Relaxed structures: ZrO2

In strained ZrO2, one Zr atom in 8 was replaced by Nb, La or Hf. All runs used one cell of 24 atoms, in which the atoms and the lattice normal to the strained plane relaxed.

Nb substituting for Zr in ZrO2 (Ccce), under +1.5% of biaxial strain in the (110) plane, 1 in 8, spin-polarized, relaxed in PBE (Quantum ESPRESSO):
{"group": "F222", "cell": {"a": 10.14, "b": 10.4, "c": 10.719}, "sites": [["Nb", "4a", 0, 0, 0], ["O", "16k", 0.1151, 0.1274, 0.9085], ["O", "16k", 0.1219, 0.1242, 0.4056], ["O", "16k", 0.1303, 0.1289, 0.1558], ["O", "16k", 0.1318, 0.1274, 0.6564], ["Zr", "4b", 0, 0, 0.5], ["Zr", "8h", 0.25, 0.25, 0.0012], ["Zr", "8i", 0.25, 0.0045, 0.25], ["Zr", "8j", 0.0029, 0.25, 0.75]]}

La substituting for Zr in ZrO2 (Ccce), under +1.5% of biaxial strain in the (110) plane, 1 in 8, spin-polarized, relaxed in PBE (Quantum ESPRESSO):
{"group": "F222", "cell": {"a": 10.4, "b": 10.429, "c": 10.719}, "sites": [["La", "4a", 0, 0, 0], ["O", "16k", 0.1081, 0.1077, 0.345], ["O", "16k", 0.1262, 0.1261, 0.8421], ["O", "16k", 0.128, 0.1285, 0.5915], ["O", "16k", 0.1408, 0.1415, 0.1126], ["Zr", "4b", 0, 0, 0.5], ["Zr", "8h", 0.25, 0.25, 0.5054], ["Zr", "8i", 0.25, 0.0036, 0.25], ["Zr", "8j", 0.0039, 0.25, 0.25]]}

Hf substituting for Zr in ZrO2 (Ccce), under +1.5% of biaxial strain in the (110) plane, 1 in 8, relaxed in PBE (Quantum ESPRESSO):
{"group": "F222", "cell": {"a": 10.169, "b": 10.4, "c": 10.719}, "sites": [["Hf", "4a", 0, 0, 0], ["O", "16k", 0.1242, 0.1242, 0.1563], ["O", "16k", 0.1248, 0.1246, 0.9069], ["O", "16k", 0.1251, 0.1251, 0.4064], ["O", "16k", 0.1252, 0.1254, 0.6564], ["Zr", "4b", 0, 0, 0.5], ["Zr", "8h", 0.25, 0.25, 0.5007], ["Zr", "8i", 0.25, 0.0002, 0.75], ["Zr", "8j", 0.0001, 0.25, 0.25]]}
